Relaxed structures: TaGe

The crystal structure of TaGe at 4 GPa was changed from zinc blende to wurtzite or NiAs type. The composition was held, and the atoms and the lattice relaxed at 4 GPa within each structure's symmetry.

TaGe (P63/mmc), at 4 GPa, started as wurtzite, relaxed in PBEsol (Quantum ESPRESSO):
{"group": "P6_3/mmc", "cell": {"a": 4.377, "c": 5.012}, "sites": [["Ge", "2d", "1/3", "2/3", 0.75], ["Ta", "2c", "1/3", "2/3", 0.25]]}

TaGe (P63/mmc), at 4 GPa, started as NiAs type, relaxed in PBEsol (Quantum ESPRESSO):
{"group": "P6_3/mmc", "cell": {"a": 3.019, "c": 8.15}, "sites": [["Ge", "2c", "1/3", "2/3", 0.25], ["Ta", "2a", 0, 0, 0]]}
